Crystal record: PbSbO2I (P21/m)

The starting structure is a calculated one from the Alexandria database (agm004999560).

Our DFT code relaxed the cell in PBEsol, with our DFT code's soft PAW datasets, plane waves to 420 eV, Gaussian smearing of 0.02 eV. That geometry also served for the hybrid HSE06 (our DFT code) and MS0 (VASP). A copy was also relaxed with the machine-learned potential MACE-MPA-0.

Computing times, on virtual CPUs of a shared AMD EPYC server
Method | k-points | One run
PBEsol (our DFT code) | 3×6×3 | 27 s on 1 CPU
MS0 (VASP) | 3×6×3 | not given
r2SCAN (our DFT code) | 3×6×3 | 36 s on 1 CPU
r2SCAN (VASP) | 3×6×3 | not given
HSEsol (our DFT code) | 2×4×2 | 72 s on 1 CPU
HSE06 (our DFT code) | 2×4×2 | 79 s on 1 CPU
MACE-MPA-0 | n/a | under 1 s on 1 CPU
One run is the wall time to compute the 10-atom cell from scratch, at fixed geometry with those k-points, plus any analysis of its bands, orbitals and charges, which differs between methods. Semilocal runs correct the energies, forces and stresses of HSEsol (our DFT code) and HSE06 (our DFT code) for a coarse k-mesh, and a single run's time leaves them out.

Spin-orbit coupling is left out of the properties listed below, though the crystal holds I, Pb and Sb. The formation energy's elemental references include the I2 molecule. MS0 is the first meta-GGA “made simple”. MS0 typically makes a semiconductor's gap 0.6 eV too narrow. The HSE06 k-mesh is coarse, which can put its gap about 0.05 eV off.

Property | PBEsol | HSE06 | MACE-MPA-0 | MS0
Band gap (eV) | 2.12 | 3.01 | n/a | 2.35
Formation energy (eV/atom) | −1.186 | n/a | −1.282 | n/a
Volume per atom (Å³) | 23.57 | n/a | 24.89 | n/a
Bulk modulus (GPa) | 34 | n/a | 30 | n/a
Harmonic-mean hole mass (m_e) | 1.14 | 1.06 | n/a | 1.09
Shear modulus (GPa) | 10 | n/a | 16 | n/a

In PBEsol the gap is indirect; the valence edge is mainly O p and I p.

A sample of this composition has been made, with a cell that fits I4/mmm (Pfitzner et al., 2009).

At 0 K, PBEsol finds no imaginary vibration at the zone centre.

The crystal is monoclinic, P21/m (No. 11), with a = 7.432 Å, b = 4.162 Å, c = 7.834 Å, β = 103.4°. Its sites are O 2e (0.568, 1/4, 0.449), 2e (0.156, 1/4, 0.504); Sb 2e (0.420, 1/4, 0.643); I 2e (0.779, 1/4, 0.081); Pb 2e (0.069, 3/4, 0.323). Sb has 4 O at 2.01 to 2.21 Å; Pb has 2 I at 3.27 and 3 O at 2.39 to 2.52 Å.